Relaxed structures: Y2CrFe

In Y2CrFe, one Cr atom in 7 was replaced by V, Mn or Ni. All runs used one cell of 28 atoms, in which the atoms and the lattice relaxed.

Y2CrFe (R3m), relaxed in r2SCAN:
{"group": "R3m", "cell": {"a": 3.729, "c": 22.507}, "sites": [["Cr", "3a", 0, 0, 0.5752], ["Fe", "3a", 0, 0, 0.2315], ["Y", "3a", 0, 0, 0.8102], ["Y", "3a", 0, 0, 0.9993]]}

Y2CrFe (R3m), relaxed in PBEsol:
{"group": "R3m", "cell": {"a": 3.715, "c": 21.796}, "sites": [["Cr", "3a", 0, 0, 0.5761], ["Fe", "3a", 0, 0, 0.2304], ["Y", "3a", 0, 0, 0.8096], ["Y", "3a", 0, 0, 0]]}

Y2CrFe (R3m), relaxed in r2SCAN+rVV10:
{"group": "R3m", "cell": {"a": 3.718, "c": 22.364}, "sites": [["Cr", "3a", 0, 0, 0.4246], ["Fe", "3a", 0, 0, 0.7687], ["Y", "3a", 0, 0, 0.0003], ["Y", "3a", 0, 0, 0.1902]]}

Y2CrFe (R3m), relaxed in HSE06:
{"group": "R3m", "cell": {"a": 3.703, "c": 22.565}, "sites": [["Cr", "3a", 0, 0, 0.5751], ["Fe", "3a", 0, 0, 0.2314], ["Y", "3a", 0, 0, 0.8108], ["Y", "3a", 0, 0, 0.9989]]}

Y2CrFe (R3m), relaxed in HSEsol:
{"group": "R3m", "cell": {"a": 3.669, "c": 22.305}, "sites": [["Cr", "3a", 0, 0, 0.5753], ["Fe", "3a", 0, 0, 0.2312], ["Y", "3a", 0, 0, 0.8105], ["Y", "3a", 0, 0, 0.9992]]}

V substituting for Cr in Y2CrFe (R3m), 1 in 7, relaxed in r2SCAN:
{"group": "R3", "cell": {"a": 9.895, "c": 22.483}, "sites": [["Cr", "9b", 0.0472, 0.2371, 0.3775], ["Cr", "9b", 0.1425, 0.7131, 0.7104], ["Fe", "3a", 0, 0, 0.0542], ["Fe", "9b", 0.0488, 0.2431, 0.7211], ["Fe", "9b", 0.1438, 0.7149, 0.0543], ["V", "3a", 0, 0, 0.7107], ["Y", "3a", 0, 0, 0.2866], ["Y", "3a", 0, 0, 0.4759], ["Y", "9b", 0.047, 0.2383, 0.9532], ["Y", "9b", 0.0471, 0.2374, 0.1419], ["Y", "9b", 0.1406, 0.7151, 0.2857], ["Y", "9b", 0.1414, 0.7142, 0.4756]]}

V substituting for Cr in Y2CrFe (R3m), 1 in 7, relaxed in PBEsol:
{"group": "R3", "cell": {"a": 9.85, "c": 21.789}, "sites": [["Cr", "9b", 0.0465, 0.8092, 0.9571], ["Cr", "9b", 0.1435, 0.4295, 0.2899], ["Fe", "3a", 0, 0, 0.9452], ["Fe", "9b", 0.0483, 0.8104, 0.6115], ["Fe", "9b", 0.1393, 0.4239, 0.9446], ["V", "3a", 0, 0, 0.2899], ["Y", "3a", 0, 0, 0.5233], ["Y", "3a", 0, 0, 0.7141], ["Y", "9b", 0.0476, 0.8082, 0.1903], ["Y", "9b", 0.0485, 0.8074, 0.3817], ["Y", "9b", 0.1421, 0.4283, 0.7143], ["Y", "9b", 0.1431, 0.4293, 0.5241]]}

V substituting for Cr in Y2CrFe (R3m), 1 in 7, relaxed in r2SCAN+rVV10:
{"group": "R3", "cell": {"a": 9.866, "c": 22.329}, "sites": [["Cr", "9b", 0.0472, 0.2372, 0.2345], ["Cr", "9b", 0.1425, 0.713, 0.5674], ["Fe", "3a", 0, 0, 0.9115], ["Fe", "9b", 0.0489, 0.243, 0.5785], ["Fe", "9b", 0.1438, 0.7149, 0.9116], ["V", "3a", 0, 0, 0.5676], ["Y", "3a", 0, 0, 0.1434], ["Y", "3a", 0, 0, 0.3336], ["Y", "9b", 0.0469, 0.2383, 0.8098], ["Y", "9b", 0.047, 0.2374, 0.9995], ["Y", "9b", 0.1405, 0.7151, 0.1423], ["Y", "9b", 0.1415, 0.7142, 0.3332]]}

V substituting for Cr in Y2CrFe (R3m), 1 in 7, relaxed in HSE06:
{"group": "R3", "cell": {"a": 9.827, "c": 22.561}, "sites": [["Cr", "9b", 0.0474, 0.2375, 0.3777], ["Cr", "9b", 0.1423, 0.7126, 0.7103], ["Fe", "3a", 0, 0, 0.0547], ["Fe", "9b", 0.0488, 0.2416, 0.7212], ["Fe", "9b", 0.1447, 0.7159, 0.0546], ["V", "3a", 0, 0, 0.7106], ["Y", "3a", 0, 0, 0.2874], ["Y", "3a", 0, 0, 0.4752], ["Y", "9b", 0.0461, 0.2369, 0.1412], ["Y", "9b", 0.0465, 0.2384, 0.954], ["Y", "9b", 0.1383, 0.7155, 0.2857], ["Y", "9b", 0.1404, 0.7141, 0.475]]}

V substituting for Cr in Y2CrFe (R3m), 1 in 7, relaxed in HSEsol:
{"group": "R3", "cell": {"a": 9.739, "c": 22.278}, "sites": [["Cr", "9b", 0.0459, 0.8089, 0.6707], ["Cr", "9b", 0.1431, 0.4291, 0.0034], ["Fe", "3a", 0, 0, 0.6594], ["Fe", "9b", 0.0491, 0.8114, 0.3262], ["Fe", "9b", 0.1405, 0.4249, 0.6596], ["V", "3a", 0, 0, 0.004], ["Y", "3a", 0, 0, 0.2387], ["Y", "3a", 0, 0, 0.4271], ["Y", "9b", 0.0475, 0.8072, 0.9057], ["Y", "9b", 0.0488, 0.8053, 0.0956], ["Y", "9b", 0.1415, 0.4283, 0.4273], ["Y", "9b", 0.1425, 0.4296, 0.2395]]}

Mn substituting for Cr in Y2CrFe (R3m), 1 in 7, relaxed in r2SCAN:
{"group": "R3", "cell": {"a": 9.854, "c": 22.491}, "sites": [["Cr", "9b", 0.0485, 0.8099, 0.6706], ["Cr", "9b", 0.142, 0.4274, 0.0041], ["Fe", "3a", 0, 0, 0.6598], ["Fe", "9b", 0.0472, 0.8089, 0.3264], ["Fe", "9b", 0.1451, 0.4314, 0.6599], ["Mn", "3a", 0, 0, 0.0051], ["Y", "3a", 0, 0, 0.2391], ["Y", "3a", 0, 0, 0.4278], ["Y", "9b", 0.0473, 0.8101, 0.094], ["Y", "9b", 0.0476, 0.81, 0.9057], ["Y", "9b", 0.1427, 0.4283, 0.2387], ["Y", "9b", 0.1433, 0.4287, 0.4279]]}

Mn substituting for Cr in Y2CrFe (R3m), 1 in 7, relaxed in PBEsol:
{"group": "R3", "cell": {"a": 9.817, "c": 21.778}, "sites": [["Cr", "9b", 0.0485, 0.81, 0.9572], ["Cr", "9b", 0.142, 0.428, 0.2908], ["Fe", "3a", 0, 0, 0.9441], ["Fe", "9b", 0.0472, 0.8091, 0.6111], ["Fe", "9b", 0.1446, 0.4307, 0.9447], ["Mn", "3a", 0, 0, 0.2914], ["Y", "3a", 0, 0, 0.5243], ["Y", "3a", 0, 0, 0.7143], ["Y", "9b", 0.0471, 0.8104, 0.3804], ["Y", "9b", 0.0477, 0.8101, 0.1909], ["Y", "9b", 0.1426, 0.4281, 0.5238], ["Y", "9b", 0.1435, 0.4289, 0.7142]]}

Mn substituting for Cr in Y2CrFe (R3m), 1 in 7, relaxed in r2SCAN+rVV10:
{"group": "R3", "cell": {"a": 9.824, "c": 22.351}, "sites": [["Cr", "9b", 0.0486, 0.8099, 0.9564], ["Cr", "9b", 0.142, 0.4274, 0.29], ["Fe", "3a", 0, 0, 0.9453], ["Fe", "9b", 0.0471, 0.8089, 0.612], ["Fe", "9b", 0.145, 0.4313, 0.9454], ["Mn", "3a", 0, 0, 0.2909], ["Y", "3a", 0, 0, 0.5244], ["Y", "3a", 0, 0, 0.714], ["Y", "9b", 0.0472, 0.8101, 0.3802], ["Y", "9b", 0.0476, 0.81, 0.191], ["Y", "9b", 0.1427, 0.4282, 0.5239], ["Y", "9b", 0.1433, 0.4287, 0.714]]}

Mn substituting for Cr in Y2CrFe (R3m), 1 in 7, relaxed in HSE06:
{"group": "R3", "cell": {"a": 9.784, "c": 22.549}, "sites": [["Cr", "9b", 0.049, 0.81, 0.6703], ["Cr", "9b", 0.1425, 0.4265, 0.0038], ["Fe", "3a", 0, 0, 0.66], ["Fe", "9b", 0.0471, 0.8085, 0.3263], ["Fe", "9b", 0.1449, 0.4314, 0.6599], ["Mn", "3a", 0, 0, 0.0058], ["Y", "3a", 0, 0, 0.2395], ["Y", "3a", 0, 0, 0.4274], ["Y", "9b", 0.0471, 0.8098, 0.0936], ["Y", "9b", 0.0474, 0.81, 0.9063], ["Y", "9b", 0.1429, 0.4281, 0.2392], ["Y", "9b", 0.1429, 0.4284, 0.4275]]}

Mn substituting for Cr in Y2CrFe (R3m), 1 in 7, relaxed in HSEsol:
{"group": "R3", "cell": {"a": 9.695, "c": 22.283}, "sites": [["Cr", "9b", 0.0488, 0.8098, 0.6706], ["Cr", "9b", 0.1425, 0.4264, 0.004], ["Fe", "3a", 0, 0, 0.6598], ["Fe", "9b", 0.0472, 0.8087, 0.3261], ["Fe", "9b", 0.145, 0.4314, 0.6596], ["Mn", "3a", 0, 0, 0.0061], ["Y", "3a", 0, 0, 0.2393], ["Y", "3a", 0, 0, 0.4277], ["Y", "9b", 0.0471, 0.8099, 0.0939], ["Y", "9b", 0.0473, 0.8101, 0.9059], ["Y", "9b", 0.1429, 0.4284, 0.4278], ["Y", "9b", 0.1429, 0.4282, 0.2389]]}

Ni substituting for Cr in Y2CrFe (R3m), 1 in 7, relaxed in r2SCAN:
{"group": "R3", "cell": {"a": 9.9, "c": 22.298}, "sites": [["Cr", "9b", 0.0498, 0.8131, 0.6712], ["Cr", "9b", 0.1408, 0.4311, 0.0046], ["Fe", "3a", 0, 0, 0.6594], ["Fe", "9b", 0.046, 0.8083, 0.3258], ["Fe", "9b", 0.1366, 0.4211, 0.6599], ["Ni", "3a", 0, 0, 0.0034], ["Y", "3a", 0, 0, 0.2389], ["Y", "3a", 0, 0, 0.4281], ["Y", "9b", 0.0472, 0.8086, 0.0921], ["Y", "9b", 0.0473, 0.8094, 0.9069], ["Y", "9b", 0.1423, 0.4274, 0.2386], ["Y", "9b", 0.1433, 0.4292, 0.4288]]}

Ni substituting for Cr in Y2CrFe (R3m), 1 in 7, relaxed in PBEsol:
{"group": "R3", "cell": {"a": 9.881, "c": 21.538}, "sites": [["Cr", "9b", 0.0483, 0.8124, 0.9578], ["Cr", "9b", 0.1411, 0.4323, 0.2914], ["Fe", "3a", 0, 0, 0.9437], ["Fe", "9b", 0.0463, 0.809, 0.6107], ["Fe", "9b", 0.1343, 0.4173, 0.9457], ["Ni", "3a", 0, 0, 0.2866], ["Y", "3a", 0, 0, 0.524], ["Y", "3a", 0, 0, 0.715], ["Y", "9b", 0.047, 0.8111, 0.3776], ["Y", "9b", 0.0476, 0.8101, 0.1924], ["Y", "9b", 0.142, 0.427, 0.5237], ["Y", "9b", 0.1437, 0.4294, 0.7154]]}

Ni substituting for Cr in Y2CrFe (R3m), 1 in 7, relaxed in r2SCAN+rVV10:
{"group": "R3", "cell": {"a": 9.867, "c": 22.178}, "sites": [["Cr", "9b", 0.0498, 0.813, 0.6715], ["Cr", "9b", 0.1404, 0.4309, 0.0047], ["Fe", "3a", 0, 0, 0.6593], ["Fe", "9b", 0.0457, 0.8081, 0.3256], ["Fe", "9b", 0.1372, 0.4216, 0.6596], ["Ni", "3a", 0, 0, 0.004], ["Y", "3a", 0, 0, 0.2385], ["Y", "3a", 0, 0, 0.4285], ["Y", "9b", 0.0474, 0.8095, 0.9063], ["Y", "9b", 0.0475, 0.8089, 0.0927], ["Y", "9b", 0.1426, 0.4278, 0.2382], ["Y", "9b", 0.1434, 0.4291, 0.4293]]}

Ni substituting for Cr in Y2CrFe (R3m), 1 in 7, relaxed in HSE06:
{"group": "R3", "cell": {"a": 9.813, "c": 22.467}, "sites": [["Cr", "9b", 0.0428, 0.2365, 0.3768], ["Cr", "9b", 0.1474, 0.719, 0.7097], ["Fe", "3a", 0, 0, 0.0554], ["Fe", "9b", 0.0479, 0.2405, 0.7229], ["Fe", "9b", 0.1406, 0.7108, 0.0556], ["Ni", "3a", 0, 0, 0.705], ["Y", "3a", 0, 0, 0.2874], ["Y", "3a", 0, 0, 0.4745], ["Y", "9b", 0.0479, 0.2382, 0.1414], ["Y", "9b", 0.0481, 0.2373, 0.9533], ["Y", "9b", 0.1386, 0.7151, 0.2875], ["Y", "9b", 0.1416, 0.7146, 0.4743]]}

Ni substituting for Cr in Y2CrFe (R3m), 1 in 7, relaxed in HSEsol:
{"group": "R3", "cell": {"a": 9.715, "c": 22.233}, "sites": [["Cr", "9b", 0.0428, 0.2366, 0.3765], ["Cr", "9b", 0.1475, 0.7191, 0.7095], ["Fe", "3a", 0, 0, 0.0557], ["Fe", "9b", 0.0482, 0.2409, 0.723], ["Fe", "9b", 0.1407, 0.7109, 0.0557], ["Ni", "3a", 0, 0, 0.7052], ["Y", "3a", 0, 0, 0.2871], ["Y", "3a", 0, 0, 0.4746], ["Y", "9b", 0.0479, 0.2383, 0.1417], ["Y", "9b", 0.0481, 0.2372, 0.953], ["Y", "9b", 0.1389, 0.715, 0.2875], ["Y", "9b", 0.1418, 0.7145, 0.4745]]}
